Trigonal CaMnWO6 from first principles

This crystal was derived from BaMnWO6 (P312) by replacing Ba by Ca.

How was it computed?
VASP relaxed the cell in r2SCAN, with PBE PAW potentials (O, Ca_sv, Mn_pv, W_sv), a 520 eV cutoff, Gaussian smearing of 0.02 eV. That geometry also served for the hybrid HSE06 (VASP). A copy was also relaxed with PBEsol (VASP).

Computing times, on virtual CPUs of a shared Intel Xeon server
Method | k-points | One run
r2SCAN (VASP) | 6×6×5 | not given
PBEsol (VASP) | 6×6×5 | not given
LAK (VASP) | 6×6×5 | not given
DSH (VASP) | 3×3×3 | not given
HSE06 (VASP) | 3×3×3 | not given
PBEsol+DMFT (w2dynamics) | 6×8×8 | 17 min on 8 CPUs
One run is the wall time to compute the 9-atom cell from scratch, at fixed geometry with those k-points, plus any analysis of its bands, orbitals and charges, which differs between methods. One run of DSH (VASP) leaves out the run for its permittivity. DMFT's k-points and times are for primitive cells, which can have fewer atoms, and one run covers its bands and all the iterations of its loop.

Spin-orbit coupling is left out of the properties listed below, though the crystal holds W. The formation energy's elemental references include antiferromagnetic fcc Mn. The spins were started parallel, and another order may lie lower.

Where are the atoms?
The crystal is trigonal (P312). Its primitive cell in POSCAR format:
CaMnWO6
1.0
5.0473 0 0
-2.5236 4.3711 0
0 0 5.0338
O Mn Ca W
6 1 1 1
Direct
0.0037 0.3755 0.7101
0.6245 0.6282 0.7101
0.3718 0.9963 0.7101
0.6245 0.9963 0.2899
0.3718 0.3755 0.2899
0.0037 0.6282 0.2899
0.3333 0.6667 0.5
0 0 0
0.6667 0.3333 0.5

What does the calculation predict?
Property | Method and value
Band gap (eV) | r2SCAN gives 2.48, HSE06 gives 3.79, PBEsol gives 1.69
Formation energy (eV/atom) | r2SCAN gives −2.554, PBEsol gives −2.365
Spin moment per atom (μB) | r2SCAN gives 0.33, HSE06 gives 0.33, PBEsol gives 0.33
Volume per atom (Å³) | r2SCAN gives 12.34, PBEsol gives 12.20
Bulk modulus (GPa) | r2SCAN gives 119, PBEsol gives 114

In r2SCAN the valence edge is mainly O p and Mn d; the conduction edge is mainly Mn d and O p. Dynamical mean-field theory (PBEsol+DMFT in w2dynamics; U = 6.8 eV and J = 0.76 eV on Mn d; a static U of 8 eV on O p) describes the paramagnet at 600 K. Such results depend on U and J. The paramagnet is an insulator, but the Monte Carlo doesn't settle the size of its gap. It has unscreened d moments of up to 3.0 μB.

What is known of its stability?
At 0 K, PBEsol finds no imaginary vibration at the zone centre.